Crystal record: VCrRu10 (P1)

This crystal was derived from CrRu5 (Cm) by replacing 50% of the Cr by V in an ordered pattern.

How was it computed?
VASP relaxed the cell in r2SCAN, with PBE PAW potentials (V_sv, Cr, Ru_pv), a 500 eV cutoff, Gaussian smearing of 0.1 eV. A copy was also relaxed with the machine-learned potential MACE-MPA-0 and SOGGA (VASP).

Computing times, on virtual CPUs of a shared Intel Xeon server
Method | k-points | One run
r2SCAN (VASP) | 7×7×5 | 3.2 min on 16 CPUs
SOGGA (VASP) | 7×7×5 | 3.7 min on 8 CPUs
MACE-MPA-0 | n/a | under 1 s on 1 CPU
One run is the wall time to compute the 12-atom cell from scratch, at fixed geometry with those k-points, plus any analysis of its bands, orbitals and charges, which differs between methods.

The properties listed below are for a state with no moment on Cr. SOGGA is a GGA for solids, which keeps the gradient expansion to second order. The density of states is a broadened average over interpolated bands, and can be 20% or more from the value at the Fermi level itself.

Where are the atoms?
data_VCrRu10
_symmetry_space_group_name_H-M 'P1'
_symmetry_Int_Tables_number 1
_cell_length_a 5.029
_cell_length_b 5.397
_cell_length_c 6.865
_cell_angle_alpha 66.91
_cell_angle_beta 71.67
_cell_angle_gamma 74.4
loop_
_atom_site_label
_atom_site_fract_x
_atom_site_fract_y
_atom_site_fract_z
V1 0 0.0021 0.9992
Cr1 0.9977 0.5004 0.001
Ru1 0.1124 0.2803 0.3834
Ru2 0.1149 0.7775 0.3864
Ru3 0.6725 0.1679 0.3286
Ru4 0.6706 0.6683 0.3269
Ru5 0.7786 0.9418 0.7242
Ru6 0.7811 0.4432 0.7245
Ru7 0.3327 0.8329 0.6678
Ru8 0.3361 0.3334 0.6661
Ru9 0.4415 0.1144 0.0515
Ru10 0.4499 0.6098 0.0523

What does the calculation predict?
Formation energy (eV/atom): r2SCAN gives −0.013, MACE-MPA-0 gives −0.028, SOGGA gives −0.034
Volume per atom (Å³): r2SCAN gives 13.37, MACE-MPA-0 gives 13.75, SOGGA gives 13.04
Bulk modulus (GPa): MACE-MPA-0 gives 310
Density of states within 0.4 eV of E_F (states/eV per atom): r2SCAN gives 0.90, SOGGA gives 0.90

It has no band gap in r2SCAN, and the states at the Fermi level are mainly Ru d.

What is known of its stability?
At 0 K, MACE-MPA-0 finds no imaginary vibration in a supercell of 48 atoms.